Crystal record: W2GeSi3 (P4/nmm)

The starting structure is that of WSi2 (I4/mmm), with 1/4 of the Si replaced by Ge in one ordered arrangement.

r2SCAN: meta-GGA DFT (our DFT code), gave the structure
PBEsol: plane-wave DFT (our DFT code), relaxed for itself

Computing times, on virtual CPUs of a shared AMD EPYC server
Method | k-points | One run
r2SCAN (our DFT code) | 7×7×4 | 48 s on 1 CPU
PBEsol (our DFT code) | 7×7×4 | 26 s on 1 CPU
r2SCAN+D3(BJ)-ATM+SOC (our DFT code) | 7×7×4 | 88 s on 1 CPU
TM (VASP) | 7×7×4 | not given
HSE06 (our DFT code) | 7×7×4 | 50 s on 6 CPUs
HISS (our DFT code) | 7×7×4 | 54 s on 6 CPUs
One run is the wall time to compute the 12-atom cell from scratch, at fixed geometry with those k-points, plus any analysis of its bands, orbitals and charges, which differs between methods.

The resistivity is only the part that phonons cause in a perfect, ordered crystal, by the Boltzmann equation with harmonic phonons and no thermal expansion. In tests, half of 74 compounds measured 1.1 to 2 times r2SCAN's value, or 1.2 to 2.1 times PBEsol's, in part from their defects. A quarter measured more, carbides often several times as much, and a few about a third less than was computed. Spin-orbit coupling is left out, and can matter with W: in tests with Ta, W, Re, Ir and Pt, leaving it out put the resistivity 4 to 36% low. The mean over directions is the inverse of the mean conductivity, and is near a polycrystal's value.

The crystal is tetragonal (P4/nmm). Its primitive cell in JSON:
{"lattice_angstrom": [[4.5832, 0.0, 0.0], [0.0, 4.5832, 0.0], [0.0, 0.0, 7.8934]], "species": ["Si", "Si", "Si", "Si", "Si", "Si", "Ge", "Ge", "W", "W", "W", "W"], "fractional": [[0.5, 0.5, 0.3375], [0.5, 0.5, 0.6625], [0.5, 0.0, 0.166], [0.0, 0.5, 0.834], [0.0, 0.0, 0.3375], [0.0, 0.0, 0.6625], [0.5, 0.0, 0.8336], [0.0, 0.5, 0.1664], [0.5, 0.5, 0.0], [0.5, 0.0, 0.4962], [0.0, 0.5, 0.5038], [0.0, 0.0, 0.0]]}

At 0 K, r2SCAN finds no imaginary vibration in a supercell of 216 atoms.

Property | r2SCAN | PBEsol
Formation energy (eV/atom) | −0.181 | −0.326
Volume per atom (Å³) | 13.82 | 13.74
Resistivity from phonons at 300 K (mean over directions), in μΩ cm | 13.4 | 14.5
Bulk modulus (GPa) | n/a | 222

It has no band gap in r2SCAN, and the states at the Fermi level are mainly W d. It has none in HSE06 or HISS either.